Relaxed structures: Be2Ru

Films of Be2Ru with (10-10) faces were cut to different thicknesses. Each has the bulk's composition, and bare surfaces. The in-plane lattice was held at the bulk's, and all atoms relaxed.

Be2Ru (P63/mmc), relaxed in r2SCAN:
{"group": "P6_3/mmc", "cell": {"a": 4.322, "c": 7.017}, "sites": [["Be", "2a", 0, 0, 0], ["Be", "6h", 0.1691, 0.3383, 0.75], ["Ru", "4f", "1/3", "2/3", 0.0619]]}

The (10-10) surface of Be2Ru (P63/mmc), 3.7 Å film, relaxed in r2SCAN:
12
Lattice="4.322 0 0 0 7.0182 0 0 0 15.5229" pbc="T T F"
Be 2.161 1.755 6.457
Ru 0 0.471 6.661
Ru 0 3.038 6.661
Be 1.03 5.264 7.136
Be 3.292 5.264 7.136
Be 2.161 0 7.761
Be 2.161 3.509 7.761
Be 1.03 1.755 8.387
Be 3.292 1.755 8.387
Ru 0 3.98 8.862
Ru 0 6.547 8.862
Be 2.161 5.264 9.066

The (10-10) surface of Be2Ru (P63/mmc), 3.7 Å film, relaxed in PBEsol:
12
Lattice="4.306 0 0 0 6.9882 0 0 0 15.5229" pbc="T T F"
Be 2.153 1.747 6.458
Ru 0 0.476 6.665
Ru 0 3.018 6.665
Be 1.028 5.241 7.13
Be 3.278 5.241 7.13
Be 2.153 0 7.761
Be 2.153 3.494 7.761
Be 1.028 1.747 8.392
Be 3.278 1.747 8.392
Ru 0 3.97 8.858
Ru 0 6.512 8.858
Be 2.153 5.241 9.065

The (10-10) surface of Be2Ru (P63/mmc), 7.5 Å film, relaxed in r2SCAN:
24
Lattice="4.322 0 0 0 7.0182 0 0 0 19.252" pbc="T T F"
Be 2.161 1.755 6.443
Ru 0 0.436 6.687
Ru 0 3.073 6.687
Be 1.017 5.264 7.071
Be 3.305 5.264 7.071
Be 2.161 3.531 7.681
Be 2.161 6.997 7.681
Be 1.062 1.755 8.359
Be 3.261 1.755 8.359
Ru 0 3.946 9.044
Be 2.161 5.264 8.978
Ru 0 6.581 9.044
Ru 2.161 0.437 10.208
Ru 2.161 3.072 10.208
Be 0 1.755 10.274
Be 1.099 5.264 10.893
Be 3.223 5.264 10.893
Be 0 0.021 11.571
Be 0 3.488 11.571
Be 1.144 1.755 12.181
Be 3.178 1.755 12.181
Ru 2.161 3.945 12.565
Ru 2.161 6.582 12.565
Be 0 5.264 12.809

The (10-10) surface of Be2Ru (P63/mmc), 7.5 Å film, relaxed in PBEsol:
24
Lattice="4.306 0 0 0 6.9882 0 0 0 19.252" pbc="T T F"
Be 2.153 1.747 6.446
Ru 0 0.441 6.697
Ru 0 3.053 6.697
Be 1.015 5.241 7.076
Be 3.291 5.241 7.076
Be 2.153 3.514 7.687
Be 2.153 6.968 7.687
Be 1.06 1.747 8.366
Be 3.246 1.747 8.366
Ru 0 3.927 9.047
Be 2.153 5.241 8.978
Ru 0 6.555 9.047
Ru 2.153 0.433 10.205
Ru 2.153 3.061 10.205
Be 0 1.747 10.274
Be 1.093 5.241 10.886
Be 3.213 5.241 10.886
Be 0 0.02 11.565
Be 0 3.474 11.565
Be 1.138 1.747 12.176
Be 3.168 1.747 12.176
Ru 2.153 3.935 12.555
Ru 2.153 6.548 12.555
Be 0 5.241 12.806

The (10-10) surface of Be2Ru (P63/mmc), 11.2 Å film, relaxed in r2SCAN:
36
Lattice="4.322 0 0 0 7.0182 0 0 0 22.9811" pbc="T T F"
Be 2.161 1.755 6.444
Ru 0 0.442 6.673
Ru 0 3.067 6.673
Be 1.02 5.264 7.044
Be 3.302 5.264 7.044
Be 2.161 3.524 7.702
Be 2.161 7.003 7.702
Be 1.078 1.755 8.362
Be 3.244 1.755 8.362
Ru 0 3.977 8.99
Be 2.161 5.264 8.992
Ru 0 6.55 8.99
Ru 2.161 0.412 10.203
Be 0 1.755 10.231
Ru 2.161 3.097 10.203
Be 1.113 5.264 10.889
Be 3.209 5.264 10.889
Be 0 0 11.491
Be 0 3.509 11.491
Be 1.113 1.755 12.092
Be 3.209 1.755 12.092
Be 0 5.264 12.75
Ru 2.161 3.921 12.778
Ru 2.161 6.606 12.778
Ru 0 0.468 13.991
Be 2.161 1.755 13.989
Ru 0 3.041 13.991
Be 1.078 5.264 14.619
Be 3.244 5.264 14.619
Be 2.161 0.015 15.279
Be 2.161 3.494 15.279
Be 1.02 1.755 15.937
Be 3.302 1.755 15.937
Ru 0 3.951 16.308
Ru 0 6.576 16.308
Be 2.161 5.264 16.537

The (10-10) surface of Be2Ru (P63/mmc), 11.2 Å film, relaxed in PBEsol:
36
Lattice="4.306 0 0 0 6.9882 0 0 0 22.9811" pbc="T T F"
Be 2.153 1.747 6.456
Ru 0 0.447 6.691
Ru 0 3.048 6.691
Be 1.018 5.241 7.06
Be 3.288 5.241 7.06
Be 2.153 3.508 7.717
Be 2.153 6.974 7.717
Be 1.075 1.747 8.376
Be 3.231 1.747 8.376
Ru 0 3.958 9.002
Be 2.153 5.241 9
Ru 0 6.524 9.002
Ru 2.153 0.411 10.209
Be 0 1.747 10.236
Ru 2.153 3.083 10.209
Be 1.108 5.241 10.89
Be 3.198 5.241 10.89
Be 0 0 11.491
Be 0 3.494 11.491
Be 1.108 1.747 12.091
Be 3.198 1.747 12.091
Be 0 5.241 12.745
Ru 2.153 3.905 12.772
Ru 2.153 6.577 12.772
Ru 0 0.464 13.979
Be 2.153 1.747 13.981
Ru 0 3.03 13.979
Be 1.075 5.241 14.605
Be 3.231 5.241 14.605
Be 2.153 0.014 15.264
Be 2.153 3.48 15.264
Be 1.018 1.747 15.921
Be 3.288 1.747 15.921
Ru 0 3.941 16.29
Ru 0 6.542 16.29
Be 2.153 5.241 16.525
